Tetragonal Y3PdZn2 from first principles

This crystal was modelled from Y3AgZn2 (P4/mmm) by replacing Ag by Pd.

r2SCAN: meta-GGA DFT, gave the structure
HSE06: hybrid DFT, relaxed for itself

Computing times, on virtual CPUs of a shared AMD EPYC server
Method | k-points | One run
r2SCAN | 11×11×4 | 51 s on 1 CPU
r2SCAN+SOC | 11×11×4 | 95 s on 1 CPU
HSE06 | 9×9×3 | 38 s on 4 CPUs
HISS | 9×9×3 | 39 s on 4 CPUs
One run is the wall time to compute the 6-atom cell from scratch, at fixed geometry with those k-points, plus any analysis of its bands, orbitals and charges, which differs between methods.

The plasma energy is the unscreened one, from the bands' slopes on the Fermi surface, which was sampled on a fine grid of its own, and not on the k-mesh. It is not the plasmon's energy, which is shifted by transitions between bands. Among metals that have been measured, Drude fits to optical data mostly come within 10% of such values for simple and noble metals. They are up to about 40% lower for transition metals and their compounds, and lower still for strongly correlated ones. The mean over directions is a root mean square. The resistivity is only the part that phonons cause in a perfect, ordered crystal, by the Boltzmann equation with harmonic phonons and no thermal expansion. In tests, half of 74 compounds measured 1.1 to 2 times r2SCAN's value, or 1.2 to 2.1 times PBEsol's, in part from their defects. A quarter measured more, carbides often several times as much, and a few about a third less than was computed. The mean over directions is the inverse of the mean conductivity, and is near a polycrystal's value. HSE06 tends to make a metal's bands too wide and its moments too large, so a GGA is often nearer to measurement.

The crystal is tetragonal (P4/mmm). Its primitive cell in JSON:
{"lattice_angstrom": [[3.5461, 0.0, 0.0], [0.0, 3.5461, 0.0], [0.0, 0.0, 10.5739]], "species": ["Zn", "Zn", "Y", "Y", "Y", "Pd"], "fractional": [[0.5, 0.5, 0.1656], [0.5, 0.5, 0.8344], [0.0, 0.0, 0.0], [0.0, 0.0, 0.3379], [0.0, 0.0, 0.6621], [0.5, 0.5, 0.5]]}

At 0 K, r2SCAN finds no imaginary vibration in a supercell of 192 atoms.

Formation energy (eV/atom): r2SCAN gives −0.580, HSE06 gives −0.616
Volume per atom (Å³): r2SCAN gives 22.16, HSE06 gives 22.55
Resistivity from phonons at 300 K (mean over directions), in μΩ cm: r2SCAN gives 35.7
Drude plasma energy (mean over directions), in eV: r2SCAN gives 3.97

It has no band gap in r2SCAN. It has none in HSE06 or HISS either.